Crystal record: ErDy4Mn6In18 (I-4)

The starting structure is that of Er5Rh6Sn18 (F-43m), with the Er on one of its sites replaced by Dy, Rh replaced by Mn, and Sn replaced by In.

Method
VASP relaxed the atoms and the lattice in PBE, with PBE PAW potentials (Mn_pv, In_d, Dy_3, Er_3), a 520 eV cutoff, Gaussian smearing of 0.1 eV and 3×3×3 k-points along the computed cell's own vectors. The spins are collinear and spin–orbit coupling is left out, so no moment has an orbital part. An atom's moment is the part within a sphere round it, so the atoms' moments needn't add up to the cell's. In a test, such moments on V to Ni lay typically 0.2 to 0.4 μB from measured ordered moments. In a test, a search of spin orders like the one below ended with antiparallel spins for three in four known antiferromagnets, and with parallel ones for seven in eight ferromagnets.

Computing times, on virtual CPUs of a shared Intel Xeon server
Method | k-points | Work | Runs | Total CPU time
PBE (VASP) | 3×3×3 | 1 cell of 29 atoms, relaxed | 9 | 12 h
A total includes any relaxation, mostly from another method's geometry, and further runs for band edges, spin states, other properties or references, whose cells and meshes can differ.

The 4f electrons of Dy are frozen in the core, as in Dy³⁺, so no computed moment includes theirs. By Hund's rules the free ion has 10 μB, from spin and orbit together, and a crystal's field can lower that. The 4f electrons of Er are frozen in the core, as in Er³⁺, so no computed moment includes theirs. By Hund's rules the free ion has 9 μB, from spin and orbit together, and a crystal's field can lower that. The PBE formation energy is against the pure elements, each relaxed by the same method, and has no fitted corrections. In a test on known compounds, such values lay typically 0.05 eV per atom from measured enthalpies, and over 0.18 in one case of ten. It doesn't show whether the crystal is stable against other compounds.

Results
Property | Method and value
Net spin moment of the 29-atom cell, without the 4f electrons of Dy and Er | PBE gives 0.00 μB
Formation energy | PBE gives −0.045 eV/atom
Volume | PBE gives 24.17 Å³ per atom

In PBE the state given has antiparallel spins that cancel, and no gap or one of under 0.1 eV. Its spins started with sizes of 4 μB on Mn. The crystal was first relaxed from a start with parallel spins, and two other patterns of signs were then tried at that geometry. The lower lay 19 meV per atom of Mn below the first state, so it was relaxed in its turn and is the one given. The first had parallel spins, with a net moment of 18.15 μB for this cell. An order that wasn't tried may lie lower. The relaxation kept the symmetry of the atoms and their starting spins. Any distortions of under 0.02 Å were then averaged out. The crystal started in the space group F-43m and ended in I-4. That change may belong to this one state at 0 K, and need not be seen in a sample.

Structure
The crystal is tetragonal (I-4). Its 29-atom cell in extended XYZ format, in Å:
29
Lattice="0 7.0477 7.0561 7.0477 0 7.0561 7.0477 7.0477 0" pbc="T T T"
Mn 7.027 3.618 7.056
Mn 7.048 7.048 3.609
Mn 10.477 7.027 7.056
Mn 7.069 10.477 7.056
Mn 7.048 7.048 10.503
Mn 3.618 7.069 7.056
In 5.625 8.507 8.499
In 5.588 5.625 5.614
In 8.47 5.588 8.499
In 8.507 8.47 5.614
In 3.524 3.524 3.528
In 13.907 9.474 9.481
In 4.627 7.027 2.414
In 11.667 9.452 7.099
In 0.021 4.627 4.642
In 11.669 13.907 11.688
In 11.691 11.667 14.069
In 7.236 11.669 9.481
In 2.42 0.021 2.414
In 9.476 11.691 7.099
In 7.027 2.42 4.642
In 9.474 7.236 11.688
In 9.452 9.476 14.069
In 10.571 10.571 10.584
Dy 8.772 5.29 5.321
Dy 8.805 8.772 8.792
Dy 5.323 8.805 5.321
Dy 5.29 5.323 8.792
Er 0 0 0

Spin moments in μB, without the 4f electrons of Dy and Er, in the same order of atoms:
PBE: 3.03 3.07 −3.03 3.03 −3.07 −3.03 0.02 −0.02 0.02 −0.02 0.00 −0.06 −0.01 −0.01 0.01 0.06 0.01 −0.06 −0.01 −0.01 0.01 0.06 0.01 0.00 0.03 −0.03 0.03 −0.03 0.00